Orthorhombic SrCaRu2O6 from first principles

The starting structure is that of SrRuO3 (Imma), with 1/2 of the Sr replaced by Ca in one ordered arrangement.

How was it computed?
The geometry is from PBEsol (VASP, 520 eV cutoff) under symmetry constraints. Single-point runs followed with r2SCAN (VASP). Values from the machine-learned potential SevenNet-l3i5 follow a separate relaxation.

Computing times, on virtual CPUs of a shared server
Method | k-points | One run
PBEsol (VASP) | 8×8×8 | 3.2 min on 8 CPUs
r2SCAN (VASP) | 8×8×8 | 6.1 min on 6 CPUs
SevenNet-l3i5 | n/a | 1.1 s on 1 CPU
One run is the wall time to compute the 10-atom cell from scratch, at fixed geometry with those k-points, plus any analysis of its bands, orbitals and charges, which differs between methods.

The density of states is a broadened average over interpolated bands, and can be 20% or more from the value at the Fermi level itself. PBEsol often misses the gap of magnetic compounds like this one. Bulk SrCaRu2O6 was computed with parallel spins. At its relaxed geometry under PBEsol, one antiparallel start ends about 35 meV per magnetic atom higher, and no other order was tried. The k-mesh alone can make changes of about 3% in the density of states, so its trend here is hardly resolved.

Where are the atoms?
The crystal is orthorhombic (Imm2). Its primitive cell in extended XYZ format, in Å:
10
Lattice="-2.7298 2.7664 -3.848 2.7298 2.7664 3.848 2.7298 -2.7664 -3.848" pbc="T T T"
O 4.14 1.334 1.56
O 0 3.298 0
O 1.319 1.334 -1.56
O 1.319 1.334 1.56
O 0 2.367 -3.848
O 4.14 1.334 -1.56
Ca 0 0.092 0
Sr 2.73 2.735 0
Ru 2.73 0.001 -1.924
Ru 0 2.767 -1.924

What is known of its stability?
At 0 K, SevenNet-l3i5 finds almost no stiffness against one strain.

What does the calculation predict?
Property | Method and value
Formation energy (eV/atom) | PBEsol gives −1.908, SevenNet-l3i5 gives −1.766
Spin moment per atom (μB) | PBEsol gives 0.35, r2SCAN gives 0.40
Volume per atom (Å³) | PBEsol gives 11.62, SevenNet-l3i5 gives 12.23
Density of states at E_F (states/eV per atom) | PBEsol gives 0.56, r2SCAN gives 0.28

It has no band gap in PBEsol, and the states at the Fermi level are mainly Ru d and O p.